Relaxed structures: Mo3Te4

In Mo3Te4, one Te atom in 16 (3-fold site) was replaced by S, Cl or Br. All runs used one cell of 28 atoms, in which the atoms and the lattice relaxed.

S substituting for Te (3-fold site) in Mo3Te4 (R-3), 1 in 16, relaxed in r2SCAN (VASP):
{"group": "R3", "cell": {"a": 10.314, "c": 23.995}, "sites": [["Mo", "9b", 0.0132, 0.8593, 0.7979], ["Mo", "9b", 0.0145, 0.8583, 0.2982], ["Mo", "9b", 0.1564, 0.0137, 0.2035], ["Mo", "9b", 0.157, 0.0139, 0.7033], ["S", "3a", 0, 0, 0.8757], ["Te", "3a", 0, 0, 0.109], ["Te", "3a", 0, 0, 0.3925], ["Te", "3a", 0, 0, 0.6091], ["Te", "9b", 0.0072, 0.6365, 0.8739], ["Te", "9b", 0.0078, 0.6374, 0.3739], ["Te", "9b", 0.0361, 0.3399, 0.4604], ["Te", "9b", 0.0368, 0.3387, 0.9602]]}

S substituting for Te (3-fold site) in Mo3Te4 (R-3), 1 in 16, relaxed in PBEsol (VASP):
{"group": "R3", "cell": {"a": 10.006, "c": 23.665}, "sites": [["Mo", "9b", 0.0173, 0.8573, 0.7994], ["Mo", "9b", 0.0195, 0.8566, 0.2994], ["Mo", "9b", 0.1624, 0.0177, 0.2021], ["Mo", "9b", 0.163, 0.0179, 0.7019], ["S", "3a", 0, 0, 0.8776], ["Te", "3a", 0, 0, 0.1072], ["Te", "3a", 0, 0, 0.3943], ["Te", "3a", 0, 0, 0.6071], ["Te", "9b", 0.004, 0.37, 0.1257], ["Te", "9b", 0.0055, 0.3725, 0.6256], ["Te", "9b", 0.0359, 0.7006, 0.7087], ["Te", "9b", 0.0375, 0.701, 0.2084]]}

Cl substituting for Te (3-fold site) in Mo3Te4 (R-3), 1 in 16, relaxed in r2SCAN (VASP):
{"group": "R3", "cell": {"a": 10.358, "c": 23.785}, "sites": [["Cl", "3a", 0, 0, 0.8798], ["Mo", "9b", 0.0124, 0.8588, 0.7968], ["Mo", "9b", 0.0145, 0.8592, 0.2985], ["Mo", "9b", 0.1558, 0.0136, 0.2029], ["Mo", "9b", 0.1565, 0.0135, 0.7033], ["Te", "3a", 0, 0, 0.1075], ["Te", "3a", 0, 0, 0.3939], ["Te", "3a", 0, 0, 0.6078], ["Te", "9b", 0.0078, 0.6356, 0.3738], ["Te", "9b", 0.0079, 0.6345, 0.873], ["Te", "9b", 0.0379, 0.3409, 0.9608], ["Te", "9b", 0.038, 0.3405, 0.4614]]}

Cl substituting for Te (3-fold site) in Mo3Te4 (R-3), 1 in 16, relaxed in PBEsol (VASP):
{"group": "R3", "cell": {"a": 10.087, "c": 23.515}, "sites": [["Cl", "3a", 0, 0, 0.8799], ["Mo", "9b", 0.016, 0.8571, 0.7982], ["Mo", "9b", 0.0184, 0.8577, 0.2993], ["Mo", "9b", 0.1615, 0.0168, 0.7025], ["Mo", "9b", 0.1616, 0.0176, 0.2022], ["Te", "3a", 0, 0, 0.1065], ["Te", "3a", 0, 0, 0.3952], ["Te", "3a", 0, 0, 0.6068], ["Te", "9b", 0.0017, 0.3709, 0.6267], ["Te", "9b", 0.0021, 0.3707, 0.1268], ["Te", "9b", 0.0375, 0.7035, 0.708], ["Te", "9b", 0.0397, 0.7053, 0.207]]}

Br substituting for Te (3-fold site) in Mo3Te4 (R-3), 1 in 16, relaxed in r2SCAN (VASP):
{"group": "R3", "cell": {"a": 10.394, "c": 23.724}, "sites": [["Br", "3a", 0, 0, 0.8868], ["Mo", "9b", 0.0125, 0.8585, 0.7967], ["Mo", "9b", 0.0139, 0.8592, 0.2982], ["Mo", "9b", 0.1554, 0.0137, 0.2025], ["Mo", "9b", 0.1557, 0.0135, 0.703], ["Te", "3a", 0, 0, 0.1069], ["Te", "3a", 0, 0, 0.3939], ["Te", "3a", 0, 0, 0.6072], ["Te", "9b", 0.0086, 0.6356, 0.3733], ["Te", "9b", 0.009, 0.6343, 0.8724], ["Te", "9b", 0.0385, 0.3431, 0.9609], ["Te", "9b", 0.0389, 0.3418, 0.4614]]}

Br substituting for Te (3-fold site) in Mo3Te4 (R-3), 1 in 16, relaxed in PBEsol (VASP):
{"group": "R3", "cell": {"a": 10.124, "c": 23.431}, "sites": [["Br", "3a", 0, 0, 0.8871], ["Mo", "9b", 0.0164, 0.857, 0.7981], ["Mo", "9b", 0.0179, 0.8579, 0.299], ["Mo", "9b", 0.1607, 0.017, 0.7023], ["Mo", "9b", 0.1611, 0.0178, 0.2017], ["Te", "3a", 0, 0, 0.1057], ["Te", "3a", 0, 0, 0.3953], ["Te", "3a", 0, 0, 0.6061], ["Te", "9b", 0.0001, 0.629, 0.374], ["Te", "9b", 0.0008, 0.3708, 0.1269], ["Te", "9b", 0.0367, 0.3338, 0.9602], ["Te", "9b", 0.0402, 0.7068, 0.2063]]}
